Relaxed structures: PbSn5Se6

In PbSn5Se6, a fraction x of the Se atoms was replaced by S. Every composition used one cell of 12 atoms with 6 of these sites, and the atoms and the lattice relaxed.

PbSn5Se6 (C2/m), relaxed in mBEEF (VASP):
{"group": "C2/m", "cell": {"a": 7.413, "b": 12.842, "c": 7.373, "beta": 109.58}, "sites": [["Pb", "2a", 0, 0, 0], ["Se", "4i", 0.2451, 0.5, 0.2507], ["Se", "8j", 0.2464, 0.3309, 0.7467], ["Sn", "2d", 0, 0.5, 0.5], ["Sn", "4g", 0, 0.3343, 0], ["Sn", "4h", 0, 0.1657, 0.5]]}

PbSn5Se5S (Cm), relaxed in r2SCAN (VASP):
{"group": "Cm", "cell": {"a": 7.321, "b": 12.72, "c": 7.562, "beta": 108.76}, "sites": [["Pb", "2a", 0.4934, 0.5, 0.9921], ["S", "2a", 0.2638, 0.5, 0.2806], ["Se", "2a", 0.2586, 0, 0.7628], ["Se", "4b", 0.2529, 0.3268, 0.7657], ["Se", "4b", 0.2577, 0.1655, 0.2699], ["Sn", "2a", 0.0016, 0.5, 0.4749], ["Sn", "4b", 0.4893, 0.3397, 0.4809], ["Sn", "4b", 0.4914, 0.1672, 0.9783]]}

PbSn5Se2S4 (C2), relaxed in r2SCAN (VASP):
{"group": "C2", "cell": {"a": 7.23, "b": 12.807, "c": 7.228, "beta": 109.95}, "sites": [["Pb", "2a", 0, 0.987, 0], ["S", "4c", 0.2411, 0.339, 0.7404], ["S", "4c", 0.2454, 0.5124, 0.2498], ["Se", "4c", 0.2495, 0.1777, 0.249], ["Sn", "2a", 0, 0.3313, 0], ["Sn", "2a", 0, 0.6542, 0], ["Sn", "2b", 0, 0.1569, 0.5], ["Sn", "2b", 0, 0.4826, 0.5], ["Sn", "2b", 0, 0.83, 0.5]]}

PbSn5Se2S4 (C2), relaxed in mBEEF (VASP):
{"group": "C2", "cell": {"a": 7.241, "b": 13.036, "c": 7.231, "beta": 110.26}, "sites": [["Pb", "2a", 0, 0.9861, 0], ["S", "4c", 0.2428, 0.3426, 0.7418], ["S", "4c", 0.247, 0.5148, 0.2505], ["Se", "4c", 0.2494, 0.1797, 0.2487], ["Sn", "2a", 0, 0.3279, 0], ["Sn", "2a", 0, 0.6523, 0], ["Sn", "2b", 0, 0.153, 0.5], ["Sn", "2b", 0, 0.479, 0.5], ["Sn", "2b", 0, 0.8273, 0.5]]}

PbSn5SeS5 (P1), relaxed in r2SCAN (VASP) (doubtful: it relaxed to a cell whose proportions differ from the given one's by over 8%):
12
Lattice="3.7229 -6.1597 -0.0813 3.5692 6.0714 0.0225 -2.4873 0.0859 7.2249" pbc="T T T"
Sn 3.682 -2.031 0.131
Pb 0.054 -0.029 0.198
Sn 3.591 1.961 0.195
S 1.452 -2.212 1.497
S 1.307 2.143 1.529
S 4.383 0 1.85
Sn 2.473 -0.083 3.637
Sn 2.556 -4.128 3.702
Sn 2.388 4.232 3.813
S 3.782 -2.062 4.96
Se 3.694 2.064 5.122
S -0.448 0.046 5.555

PbSn5S6 (C2/m), unstable to distortion according to a learned potential, relaxed in PBEsol (VASP):
{"group": "C2/m", "cell": {"a": 7.066, "b": 12.23, "c": 7.065, "beta": 109.49}, "sites": [["Pb", "2a", 0, 0, 0], ["S", "4i", 0.2438, 0.5, 0.2505], ["S", "8j", 0.2456, 0.3306, 0.7459], ["Sn", "2d", 0, 0.5, 0.5], ["Sn", "4g", 0, 0.3335, 0], ["Sn", "4h", 0, 0.166, 0.5]]}

PbSn5S6 (C2/m), unstable to distortion according to a learned potential, relaxed in mBEEF (VASP):
{"group": "C2/m", "cell": {"a": 7.167, "b": 12.395, "c": 7.162, "beta": 109.41}, "sites": [["Pb", "2a", 0, 0, 0], ["S", "4i", 0.2402, 0.5, 0.2449], ["S", "8j", 0.244, 0.3309, 0.7438], ["Sn", "2d", 0, 0.5, 0.5], ["Sn", "4g", 0, 0.3368, 0], ["Sn", "4h", 0, 0.1695, 0.5]]}
